Relaxed structures: SrSc2HfO6

In SrSc2HfO6, every Hf atom was replaced by Ti or Zr. Each began in the structure of SrSc2HfO6, and the atoms and the lattice relaxed within its symmetry.

SrSc2HfO6 (P4/mmm), unstable to distortion according to a learned potential, relaxed in HSE06 (our DFT code):
{"group": "P4/mmm", "cell": {"a": 3.925, "c": 8.096}, "sites": [["Hf", "1d", 0.5, 0.5, 0.5], ["O", "1a", 0, 0, 0], ["O", "1b", 0, 0, 0.5], ["O", "4i", 0, 0.5, 0.3045], ["Sc", "2g", 0, 0, 0.2601], ["Sr", "1c", 0.5, 0.5, 0]]}

SrSc2HfO6 (P4/mmm), unstable to distortion according to a learned potential, relaxed in PBEsol (GPAW):
{"group": "P4/mmm", "cell": {"a": 3.909, "c": 8.094}, "sites": [["Hf", "1d", 0.5, 0.5, 0.5], ["O", "1a", 0, 0, 0], ["O", "1b", 0, 0, 0.5], ["O", "4i", 0, 0.5, 0.3056], ["Sc", "2g", 0, 0, 0.259], ["Sr", "1c", 0.5, 0.5, 0]]}

SrSc2HfO6 (P4/mmm), unstable to distortion according to a learned potential, relaxed in r2SCAN (our DFT code):
{"group": "P4/mmm", "cell": {"a": 3.93, "c": 8.108}, "sites": [["Hf", "1d", 0.5, 0.5, 0.5], ["O", "1a", 0, 0, 0], ["O", "1b", 0, 0, 0.5], ["O", "4i", 0, 0.5, 0.3044], ["Sc", "2g", 0, 0, 0.2595], ["Sr", "1c", 0.5, 0.5, 0]]}

SrSc2TiO6 (P4/mmm), unstable to distortion according to a learned potential, relaxed in HSE06 (our DFT code):
{"group": "P4/mmm", "cell": {"a": 3.918, "c": 8.071}, "sites": [["O", "1a", 0, 0, 0], ["O", "1b", 0, 0, 0.5], ["O", "4i", 0, 0.5, 0.3056], ["Sc", "2g", 0, 0, 0.2606], ["Sr", "1c", 0.5, 0.5, 0], ["Ti", "1d", 0.5, 0.5, 0.5]]}

SrSc2ZrO6 (P4/mmm), unstable to distortion according to a learned potential, relaxed in HSE06 (our DFT code):
{"group": "P4/mmm", "cell": {"a": 3.928, "c": 8.102}, "sites": [["O", "1a", 0, 0, 0], ["O", "1b", 0, 0, 0.5], ["O", "4i", 0, 0.5, 0.303], ["Sc", "2g", 0, 0, 0.2594], ["Sr", "1c", 0.5, 0.5, 0], ["Zr", "1d", 0.5, 0.5, 0.5]]}

SrSc2ZrO6 (P4/mmm), unstable to distortion according to a learned potential, relaxed in r2SCAN (our DFT code):
{"group": "P4/mmm", "cell": {"a": 3.938, "c": 8.116}, "sites": [["O", "1a", 0, 0, 0], ["O", "1b", 0, 0, 0.5], ["O", "4i", 0, 0.5, 0.302], ["Sc", "2g", 0, 0, 0.2584], ["Sr", "1c", 0.5, 0.5, 0], ["Zr", "1d", 0.5, 0.5, 0.5]]}

SrSc2ZrO6 (P4/mmm), unstable to distortion according to a learned potential, relaxed in TM (VASP):
{"group": "P4/mmm", "cell": {"a": 3.952, "c": 8.155}, "sites": [["O", "1a", 0, 0, 0], ["O", "1b", 0, 0, 0.5], ["O", "4i", 0, 0.5, 0.3023], ["Sc", "2g", 0, 0, 0.2572], ["Sr", "1c", 0.5, 0.5, 0], ["Zr", "1d", 0.5, 0.5, 0.5]]}

SrSc2TiO6 (P4/mmm), held on the lattice of SrSc2HfO6, relaxed in HSE06 (our DFT code):
{"group": "P4/mmm", "cell": {"a": 3.925, "c": 8.096}, "sites": [["O", "1a", 0, 0, 0], ["O", "1b", 0, 0, 0.5], ["O", "4i", 0, 0.5, 0.3057], ["Sc", "2g", 0, 0, 0.261], ["Sr", "1c", 0.5, 0.5, 0], ["Ti", "1d", 0.5, 0.5, 0.5]]}

SrSc2TiO6 (P4/mmm), held on the lattice of SrSc2HfO6, relaxed in PBEsol (GPAW):
{"group": "P4/mmm", "cell": {"a": 3.909, "c": 8.094}, "sites": [["O", "1a", 0, 0, 0], ["O", "1b", 0, 0, 0.5], ["O", "4i", 0, 0.5, 0.3055], ["Sc", "2g", 0, 0, 0.2588], ["Sr", "1c", 0.5, 0.5, 0], ["Ti", "1d", 0.5, 0.5, 0.5]]}

SrSc2TiO6 (P4/mmm), held on the lattice of SrSc2HfO6, relaxed in r2SCAN (our DFT code):
{"group": "P4/mmm", "cell": {"a": 3.931, "c": 8.108}, "sites": [["O", "1a", 0, 0, 0], ["O", "1b", 0, 0, 0.5], ["O", "4i", 0, 0.5, 0.304], ["Sc", "2g", 0, 0, 0.2593], ["Sr", "1c", 0.5, 0.5, 0], ["Ti", "1d", 0.5, 0.5, 0.5]]}

SrSc2TiO6 (P4/mmm), held on the lattice of SrSc2HfO6, relaxed in TM (VASP):
{"group": "P4/mmm", "cell": {"a": 3.94, "c": 8.146}, "sites": [["O", "1a", 0, 0, 0], ["O", "1b", 0, 0, 0.5], ["O", "4i", 0, 0.5, 0.3046], ["Sc", "2g", 0, 0, 0.258], ["Sr", "1c", 0.5, 0.5, 0], ["Ti", "1d", 0.5, 0.5, 0.5]]}
